Relaxed structures: Be3Cd2Zn2Se7

In Be3Cd2Zn2Se7, every Se atom was replaced by S or Te. Each began in the structure of Be3Cd2Zn2Se7, and the atoms and the lattice relaxed within its symmetry.

Be3Cd2Zn2Se7 (R3m), relaxed in r2SCAN (our DFT code):
{"group": "R3m", "cell": {"a": 3.927, "c": 68.866}, "sites": [["Be", "3a", 0, 0, 0.1422], ["Be", "3a", 0, 0, 0.288], ["Be", "3a", 0, 0, 0.7113], ["Cd", "3a", 0, 0, 0.4278], ["Cd", "3a", 0, 0, 0.8586], ["Se", "3a", 0, 0, 0.035], ["Se", "3a", 0, 0, 0.1741], ["Se", "3a", 0, 0, 0.32], ["Se", "3a", 0, 0, 0.4658], ["Se", "3a", 0, 0, 0.6115], ["Se", "3a", 0, 0, 0.7433], ["Se", "3a", 0, 0, 0.8965], ["Zn", "3a", 0, 0, 0.5762], ["Zn", "3a", 0, 0, 0.9996]]}

Be3Cd2Zn2Se7 (R3m), relaxed in optB86b-vdW (VASP):
{"group": "R3m", "cell": {"a": 3.932, "c": 69.104}, "sites": [["Be", "3a", 0, 0, 0.142], ["Be", "3a", 0, 0, 0.2879], ["Be", "3a", 0, 0, 0.7113], ["Cd", "3a", 0, 0, 0.4279], ["Cd", "3a", 0, 0, 0.8586], ["Se", "3a", 0, 0, 0.0351], ["Se", "3a", 0, 0, 0.1739], ["Se", "3a", 0, 0, 0.3199], ["Se", "3a", 0, 0, 0.4659], ["Se", "3a", 0, 0, 0.6117], ["Se", "3a", 0, 0, 0.7432], ["Se", "3a", 0, 0, 0.8964], ["Zn", "3a", 0, 0, 0.5763], ["Zn", "3a", 0, 0, 0.9997]]}

Be3Cd2Zn2S7 (R3m), relaxed in r2SCAN (our DFT code):
{"group": "R3m", "cell": {"a": 3.728, "c": 65.627}, "sites": [["Be", "3a", 0, 0, 0.1422], ["Be", "3a", 0, 0, 0.2883], ["Be", "3a", 0, 0, 0.7111], ["Cd", "3a", 0, 0, 0.4278], ["Cd", "3a", 0, 0, 0.8588], ["S", "3a", 0, 0, 0.0348], ["S", "3a", 0, 0, 0.1737], ["S", "3a", 0, 0, 0.3199], ["S", "3a", 0, 0, 0.4659], ["S", "3a", 0, 0, 0.6119], ["S", "3a", 0, 0, 0.7427], ["S", "3a", 0, 0, 0.8968], ["Zn", "3a", 0, 0, 0.5766], ["Zn", "3a", 0, 0, 0.9996]]}

Be3Cd2Zn2Te7 (R3m), relaxed in r2SCAN (our DFT code):
{"group": "R3m", "cell": {"a": 4.26, "c": 74.225}, "sites": [["Be", "3a", 0, 0, 0.2884], ["Be", "3a", 0, 0, 0.7125], ["Be", "3a", 0, 0, 0.8578], ["Cd", "3a", 0, 0, 0.1415], ["Cd", "3a", 0, 0, 0.5721], ["Te", "3a", 0, 0, 0.1039], ["Te", "3a", 0, 0, 0.2557], ["Te", "3a", 0, 0, 0.3891], ["Te", "3a", 0, 0, 0.5343], ["Te", "3a", 0, 0, 0.6797], ["Te", "3a", 0, 0, 0.8251], ["Te", "3a", 0, 0, 0.9649], ["Zn", "3a", 0, 0, 0.0004], ["Zn", "3a", 0, 0, 0.4246]]}

Be3Cd2Zn2Te7 (R3m), relaxed in optB86b-vdW (VASP):
{"group": "R3m", "cell": {"a": 4.255, "c": 74.283}, "sites": [["Be", "3a", 0, 0, 0.142], ["Be", "3a", 0, 0, 0.2874], ["Be", "3a", 0, 0, 0.7116], ["Cd", "3a", 0, 0, 0.428], ["Cd", "3a", 0, 0, 0.8585], ["Te", "3a", 0, 0, 0.0352], ["Te", "3a", 0, 0, 0.1747], ["Te", "3a", 0, 0, 0.3202], ["Te", "3a", 0, 0, 0.4657], ["Te", "3a", 0, 0, 0.6111], ["Te", "3a", 0, 0, 0.7443], ["Te", "3a", 0, 0, 0.896], ["Zn", "3a", 0, 0, 0.5755], ["Zn", "3a", 0, 0, 0.9997]]}

Be3Cd2Zn2S7 (R3m), held on the lattice of Be3Cd2Zn2Se7, relaxed in r2SCAN (our DFT code):
{"group": "R3m", "cell": {"a": 3.927, "c": 68.868}, "sites": [["Be", "3a", 0, 0, 0.1428], ["Be", "3a", 0, 0, 0.2887], ["Be", "3a", 0, 0, 0.7119], ["Cd", "3a", 0, 0, 0.4271], ["Cd", "3a", 0, 0, 0.858], ["S", "3a", 0, 0, 0.0348], ["S", "3a", 0, 0, 0.1741], ["S", "3a", 0, 0, 0.32], ["S", "3a", 0, 0, 0.4657], ["S", "3a", 0, 0, 0.6115], ["S", "3a", 0, 0, 0.7432], ["S", "3a", 0, 0, 0.8965], ["Zn", "3a", 0, 0, 0.5762], ["Zn", "3a", 0, 0, 0.9995]]}
